Relaxed structures: Ge5SiN8

In Ge5SiN8, every Si atom was replaced by Sn or Hf. Each began in the structure of Ge5SiN8, and the atoms and the lattice relaxed within its symmetry.

Ge5SiN8 (I-4), relaxed in rev-vdW-DF2 (CP2K):
{"group": "I-4", "cell": {"a": 6.849, "c": 6.78}, "sites": [["Ge", "2d", 0, 0.5, 0.75], ["Ge", "8g", 0.1303, 0.7506, 0.1277], ["N", "8g", 0.0234, 0.2773, 0.9035], ["N", "8g", 0.0242, 0.2129, 0.355], ["Si", "2b", 0, 0, 0.5]]}

Ge5SnN8 (I-4), relaxed in PBEsol (VASP):
{"group": "I-4", "cell": {"a": 6.902, "c": 6.972}, "sites": [["Ge", "2d", 0, 0.5, 0.75], ["Ge", "8g", 0.1152, 0.7479, 0.1219], ["N", "8g", 0.0291, 0.2407, 0.3421], ["N", "8g", 0.03, 0.2726, 0.8963], ["Sn", "2b", 0, 0, 0.5]]}

Ge5HfN8 (I-4), relaxed in PBEsol (VASP):
{"group": "I-4", "cell": {"a": 6.956, "c": 6.909}, "sites": [["Ge", "2d", 0, 0.5, 0.75], ["Ge", "8g", 0.1138, 0.7465, 0.1223], ["Hf", "2b", 0, 0, 0.5], ["N", "8g", 0.0313, 0.2716, 0.8945], ["N", "8g", 0.0314, 0.2395, 0.3434]]}

Ge5HfN8 (I-4), relaxed in rev-vdW-DF2 (CP2K):
{"group": "I-4", "cell": {"a": 7.043, "c": 6.959}, "sites": [["Ge", "2d", 0, 0.5, 0.75], ["Ge", "8g", 0.1142, 0.7457, 0.1229], ["Hf", "2b", 0, 0, 0.5], ["N", "8g", 0.0287, 0.2402, 0.3473], ["N", "8g", 0.0292, 0.2688, 0.892]]}
